Relaxed structures: Ge3Si3N8

In Ge3Si3N8, every Si atom was replaced by Sn or Hf. Each began in the structure of Ge3Si3N8, and the atoms and the lattice relaxed within its symmetry.

Ge3Sn3N8 (Pm), relaxed in PBE (VASP):
{"group": "Pm", "cell": {"a": 8.34, "b": 3.29, "c": 8.426, "beta": 117.59}, "sites": [["Ge", "1a", 0.7655, 0, 0.1547], ["Ge", "1a", 0.8237, 0, 0.5743], ["Ge", "1b", 0.6008, 0.5, 0.761], ["N", "1a", 0.0149, 0, 0.2882], ["N", "1a", 0.2525, 0, 0.9865], ["N", "1a", 0.6842, 0, 0.7012], ["N", "1a", 0.6844, 0, 0.3264], ["N", "1b", 0.3508, 0.5, 0.6842], ["N", "1b", 0.3728, 0.5, 0.3639], ["N", "1b", 0.6911, 0.5, 0.0174], ["N", "1b", 0.9606, 0.5, 0.6279], ["Sn", "1a", 0.4162, 0, 0.2552], ["Sn", "1b", 0.1573, 0.5, 0.4187], ["Sn", "1b", 0.2252, 0.5, 0.8405]]}

Ge3Hf3N8 (Pm), relaxed in PBE (VASP):
{"group": "Pm", "cell": {"a": 8.297, "b": 3.31, "c": 8.333, "beta": 115.58}, "sites": [["Ge", "1a", 0.7736, 0, 0.1538], ["Ge", "1a", 0.8208, 0, 0.5639], ["Ge", "1b", 0.6006, 0.5, 0.763], ["Hf", "1a", 0.4125, 0, 0.2577], ["Hf", "1b", 0.1535, 0.5, 0.4293], ["Hf", "1b", 0.2185, 0.5, 0.8405], ["N", "1a", 0.0144, 0, 0.308], ["N", "1a", 0.2778, 0, 0.9896], ["N", "1a", 0.6723, 0, 0.6864], ["N", "1a", 0.6788, 0, 0.3207], ["N", "1b", 0.3485, 0.5, 0.3492], ["N", "1b", 0.3562, 0.5, 0.6937], ["N", "1b", 0.7112, 0.5, 0.0178], ["N", "1b", 0.9614, 0.5, 0.6266]]}
